Co6RuNi (Pmm2)

Co6RuNi was modelled from Co6PtNi (Pmm2; itself made from Co3Ni by substitution) by replacing Pt by Ru.

How was it computed?
Structure relaxed by r2SCAN in the program VASP. Also run on that structure: all-electron LDA (VWN) (FLEUR). Relaxed separately: PBEsol (VASP) and the machine-learned potential MACE-MPA-0.

Computing times, on virtual CPUs of a shared AMD EPYC server
Method | k-points | One run
r2SCAN (VASP) | 15×5×9 | not given
PBEsol (VASP) | 15×5×9 | not given
LDA (VWN) (FLEUR) | 15×5×9 | 21 min on 8 CPUs
MGGAC (VASP) | 15×5×9 | not given
MACE-MPA-0 | n/a | under 1 s on 1 CPU
PBEsol+DMFT (w2dynamics) | 14×8×4 | not given
One run is the wall time to compute the 8-atom cell from scratch, at fixed geometry with those k-points, plus any analysis of its bands, orbitals and charges, which differs between methods. DMFT's k-points and times are for primitive cells, which can have fewer atoms, and one run covers its bands and all the iterations of its loop.

r2SCAN tends to overstate a metal's moments. The density of states is a broadened average over interpolated bands, and can be 20% or more from the value at the Fermi level itself. The spins were started parallel, and another order may lie lower.

What does the calculation predict?
Property | r2SCAN | PBEsol | MACE-MPA-0 | LDA (VWN)
Formation energy (eV/atom) | 0.059 | 0.062 | 0.066 | n/a
Spin moment per atom (μB) | 1.48 | 1.18 | n/a | 1.20
Volume per atom (Å³) | 11.11 | 10.74 | 11.32 | n/a
Bulk modulus (GPa) | n/a | n/a | 211 | n/a
Density of states at E_F (states/eV per atom) | 0.86 | 1.10 | n/a | 1.19

It has no band gap in r2SCAN, and the states at the Fermi level are mainly Co d. Dynamical mean-field theory (PBEsol+DMFT in w2dynamics; U = 7.3 eV and J = 0.88 eV on Co d; U = 8.5 eV and J = 0.93 eV on Ni d; U = 4.7 eV and J = 0.62 eV on Ru d) describes the paramagnet at 600 K. Such results depend on U and J. The paramagnet is a Fermi liquid. It has a mass enhancement of 2.1 and unscreened d moments of up to 0.8 μB.

What is known of its stability?
At 0 K, MACE-MPA-0 finds no imaginary vibration in a supercell of 64 atoms. In r2SCAN it is unstable against its elements.

Where are the atoms?
data_Co6RuNi
_symmetry_space_group_name_H-M 'Pmm2'
_symmetry_Int_Tables_number 25
_cell_length_a 2.495
_cell_length_b 8.15
_cell_length_c 4.372
_cell_angle_alpha 90
_cell_angle_beta 90
_cell_angle_gamma 90
loop_
_atom_site_label
_atom_site_fract_x
_atom_site_fract_y
_atom_site_fract_z
Co1 0 0.5 0.0074
Co2 0 0.2546 0.3348
Co3 0.5 0.5 0.5063
Co4 0.5 0.2583 0.8283
Ni1 0.5 0 0.4975
Ru1 0 0 0.9959